Relaxed structures: CrIr2Rh

In CrIr2Rh, one Rh atom in 8 was replaced by Fe, Ru or Pd. All runs used one cell of 32 atoms, in which the atoms and the lattice relaxed.

Fe substituting for Rh in CrIr2Rh (Ama2), 1 in 8, spin-polarized, relaxed in r2SCAN:
32
Lattice="4.3171 -0.0121 5.3992 4.3171 0.0121 -5.3992 0 9.3883 -0.021" pbc="T T T"
Rh 3.238 8.611 -4.064
Ir 3.238 3.908 -4.05
Ir 5.401 5.487 -4.043
Ir 3.238 1.577 -2.706
Cr 5.396 3.126 -2.716
Cr 3.238 6.266 -2.703
Ir 5.415 7.82 -2.738
Ir 5.402 0.791 -1.364
Rh 3.238 3.924 -1.363
Rh 1.087 5.494 -1.356
Rh 5.389 5.494 -1.356
Ir 7.555 8.617 -1.359
Ir 3.238 8.633 -1.311
Cr 3.238 1.607 -0.043
Cr 7.555 1.576 -0.023
Ir 1.081 3.115 -0.012
Ir 5.395 3.115 -0.012
Ir 3.238 6.314 0.034
Ir 7.555 6.255 -0.01
Cr 1.011 7.807 -0.033
Cr 5.465 7.807 -0.033
Rh 1.095 0.758 1.309
Rh 5.381 0.758 1.309
Ir 3.238 3.898 1.348
Ir 5.392 5.475 1.356
Fe 3.238 8.618 1.369
Ir 3.238 1.561 2.672
Cr 5.396 3.114 2.683
Cr 3.238 6.209 2.72
Ir 5.378 7.808 2.661
Ir 5.391 0.779 4.036
Rh 3.238 3.897 4.035

Fe substituting for Rh in CrIr2Rh (Ama2), 1 in 8, spin-polarized, relaxed in PBEsol (doubtful):
32
Lattice="4.2396 -0.0019 5.3374 4.2396 0.0019 -5.3374 0 9.2786 -0.0032" pbc="T T T"
Ir 3.18 3.856 -3.985
Ir 5.297 5.421 -3.984
Ir 3.18 1.566 -2.682
Cr 5.3 3.088 -2.668
Cr 3.18 6.198 -2.669
Ir 5.324 7.72 -2.699
Rh 3.18 3.866 -1.353
Rh 5.295 5.425 -1.353
Ir 1.055 0.782 -1.322
Ir 5.304 0.782 -1.322
Ir 3.18 8.505 -1.292
Ir 7.419 8.499 -1.334
Cr 3.18 1.529 0.009
Cr 7.419 1.546 0.005
Ir 1.063 3.064 -0.003
Ir 5.297 3.064 -0.003
Ir 3.18 6.238 0.018
Ir 7.419 6.212 -0.007
Cr 1.077 7.738 0.02
Cr 5.282 7.738 0.02
Rh 1.089 0.749 1.308
Rh 5.27 0.749 1.308
Fe 3.18 8.49 1.31
Rh 7.419 8.508 1.312
Ir 3.18 3.857 1.354
Ir 5.302 5.419 1.353
Ir 3.18 1.553 2.65
Ir 5.274 7.718 2.638
Cr 5.298 3.086 2.67
Cr 3.18 6.212 2.656
Rh 3.18 3.86 3.985
Rh 5.303 5.423 3.984

Ru substituting for Rh in CrIr2Rh (Ama2), 1 in 8, spin-polarized, relaxed in r2SCAN (doubtful):
32
Lattice="4.3058 0.0012 5.4094 4.3058 -0.0012 -5.4094 0 9.3842 0.002" pbc="T T T"
Ir 3.229 3.899 -4.049
Ir 5.381 5.479 -4.044
Ir 3.229 1.572 -2.709
Cr 5.383 3.123 -2.704
Cr 3.229 6.26 -2.701
Ir 5.392 7.809 -2.711
Rh 3.229 3.91 -1.367
Rh 5.382 5.482 -1.357
Ir 1.074 0.789 -1.344
Ir 5.384 0.789 -1.344
Ir 3.229 8.602 -1.334
Ir 7.535 8.595 -1.341
Cr 3.229 1.556 0.007
Cr 7.535 1.573 0
Ir 1.081 3.115 -0.003
Ir 5.378 3.115 -0.003
Ir 3.229 6.272 0.006
Ir 7.535 6.272 0
Cr 1.09 7.814 0.002
Cr 5.368 7.814 0.002
Rh 1.085 0.777 1.337
Rh 5.374 0.777 1.337
Ru 3.229 8.601 1.347
Rh 7.535 8.6 1.344
Ir 3.229 3.904 1.365
Ir 5.383 5.48 1.365
Ir 3.229 1.571 2.694
Cr 5.382 3.124 2.705
Cr 3.229 6.269 2.701
Ir 5.372 7.81 2.699
Rh 3.229 3.91 4.055
Rh 5.382 5.483 4.052

Ru substituting for Rh in CrIr2Rh (Ama2), 1 in 8, spin-polarized, relaxed in PBEsol:
32
Lattice="4.2439 0.0029 5.3491 4.2439 -0.0029 -5.3491 0 9.2912 0.0051" pbc="T T T"
Ir 3.183 3.858 -3.991
Ir 5.304 5.426 -3.988
Ir 3.183 1.57 -2.681
Cr 5.305 3.088 -2.67
Cr 3.183 6.199 -2.669
Ir 5.311 7.717 -2.679
Rh 3.183 3.867 -1.36
Rh 5.304 5.424 -1.354
Ir 1.06 0.784 -1.315
Ir 5.306 0.784 -1.315
Ir 3.183 8.508 -1.309
Ir 7.427 8.505 -1.317
Cr 3.183 1.543 0.009
Cr 7.427 1.555 0.003
Ir 1.063 3.071 -0.004
Ir 5.303 3.071 -0.004
Ir 3.183 6.222 0
Ir 7.427 6.222 -0.002
Cr 1.078 7.739 0.013
Cr 5.288 7.739 0.013
Rh 1.067 0.776 1.317
Rh 5.299 0.776 1.317
Ru 3.183 8.512 1.32
Rh 7.427 8.517 1.321
Ir 3.183 3.863 1.36
Ir 5.306 5.429 1.361
Ir 3.183 1.571 2.665
Cr 5.305 3.091 2.68
Cr 3.183 6.213 2.674
Ir 5.298 7.72 2.67
Rh 3.183 3.873 3.997
Rh 5.306 5.427 3.995

Pd substituting for Rh in CrIr2Rh (Ama2), 1 in 8, spin-polarized, relaxed in r2SCAN:
32
Lattice="4.3164 -0.0023 5.4132 4.3164 0.0023 -5.4132 0 9.3933 -0.004" pbc="T T T"
Rh 5.379 0.796 -4.064
Ir 5.399 5.488 -4.055
Ir 3.237 3.911 -4.05
Ir 3.237 1.585 -2.704
Cr 5.395 3.128 -2.709
Cr 3.237 6.265 -2.707
Ir 5.384 7.815 -2.708
Rh 3.237 3.915 -1.363
Rh 5.396 5.477 -1.367
Ir 3.237 8.605 -1.363
Ir 1.082 0.787 -1.343
Ir 5.393 0.787 -1.343
Ir 7.554 8.615 -1.335
Cr 3.237 1.596 -0.014
Cr 7.554 1.573 -0.006
Ir 1.076 3.121 -0.005
Ir 5.399 3.121 -0.005
Ir 3.237 6.265 -0.016
Ir 7.554 6.264 -0.009
Cr 1.05 7.815 -0.011
Cr 5.425 7.815 -0.011
Rh 5.412 0.794 1.349
Pd 3.237 8.612 1.339
Rh 7.554 8.604 1.344
Ir 3.237 3.906 1.36
Ir 5.392 5.486 1.358
Ir 3.237 1.585 2.713
Cr 5.396 3.126 2.704
Cr 3.237 6.243 2.719
Ir 5.407 7.813 2.705
Rh 3.237 3.908 4.046
Rh 5.395 5.475 4.046

Pd substituting for Rh in CrIr2Rh (Ama2), 1 in 8, spin-polarized, relaxed in PBEsol:
32
Lattice="4.2539 -0.0018 5.3518 4.2539 0.0018 -5.3518 0 9.3042 -0.0032" pbc="T T T"
Ir 3.19 3.871 -3.995
Ir 5.319 5.438 -3.999
Ir 3.19 1.583 -2.669
Cr 5.317 3.098 -2.673
Cr 3.19 6.209 -2.671
Ir 5.305 7.725 -2.681
Rh 3.19 3.876 -1.354
Rh 5.318 5.426 -1.362
Ir 1.061 0.781 -1.32
Ir 5.319 0.781 -1.32
Ir 3.19 8.529 -1.336
Ir 7.444 8.527 -1.311
Cr 3.19 1.572 -0.005
Cr 7.444 1.557 0.003
Ir 1.062 3.077 -0.007
Ir 5.319 3.077 -0.007
Ir 3.19 6.215 -0.017
Ir 7.444 6.219 -0.011
Cr 1.043 7.742 -0.006
Cr 5.338 7.742 -0.006
Rh 1.049 0.785 1.319
Rh 5.332 0.785 1.319
Pd 3.19 8.528 1.312
Rh 7.444 8.523 1.317
Ir 3.19 3.869 1.355
Ir 5.316 5.436 1.353
Ir 3.19 1.586 2.681
Cr 5.318 3.096 2.679
Cr 3.19 6.195 2.686
Ir 5.33 7.723 2.671
Rh 3.19 3.872 3.991
Rh 5.317 5.424 3.99
